Computed properties of Lu6NiIn2 (P-62m)

Lu6NiIn2 was derived from Y6PdIn2 (P-62m) by replacing Y by Lu, then replacing Pd by Ni.

Method
VASP relaxed the cell in r2SCAN, with PBE PAW potentials (Ni, In_d, Lu), a 500 eV cutoff, Gaussian smearing of 0.1 eV. A copy was also relaxed with PBEsol (GPAW) and the machine-learned potential PET-OMat-S.

Computing times, on virtual CPUs of a shared Intel Xeon server
Method | k-points | One run
r2SCAN (VASP) | 4×4×8 | not given
r2SCAN (GPAW) | 4×4×8 | 21 min on 8 CPUs
PBEsol (GPAW) | 4×4×8 | 2.9 min on 6 CPUs
PET-OMat-S | n/a | under 1 s on 1 CPU
One run is the wall time to compute the 9-atom cell from scratch, at fixed geometry with those k-points, plus any analysis of its bands, orbitals and charges, which differs between methods.

The properties listed below are for a state with no moment on Ni. The density of states is a broadened average over interpolated bands, and can be 20% or more from the value at the Fermi level itself.

Structure
The crystal is hexagonal (P-62m). Its primitive cell in extended XYZ format, in Å:
9
Lattice="7.3415 4.2386 0 -7.3415 4.2386 0 0 0 3.659" pbc="T T T"
Lu 2.873 1.659 0
Lu 0 5.16 0
Lu -2.873 1.659 0
Lu 5.583 3.223 1.829
Lu 0 2.031 1.829
Lu -5.583 3.223 1.829
Ni 0 0 0
In -2.447 4.239 1.829
In 2.447 4.239 1.829

Stability
At 0 K, PET-OMat-S finds it unstable, with imaginary vibration in a supercell of 18 atoms (down to 25i cm⁻¹).

Properties
Property | Method and value
Formation energy (eV/atom) | r2SCAN gives −0.389, PBEsol gives −0.341, PET-OMat-S gives −0.348
Volume per atom (Å³) | r2SCAN gives 25.30, PBEsol gives 24.21, PET-OMat-S gives 25.53
Bulk modulus (GPa) | PET-OMat-S gives 55
Density of states at E_F (states/eV per atom) | r2SCAN gives 1.07, PBEsol gives 1.14

It has no band gap in r2SCAN, and the states at the Fermi level are mainly Lu d.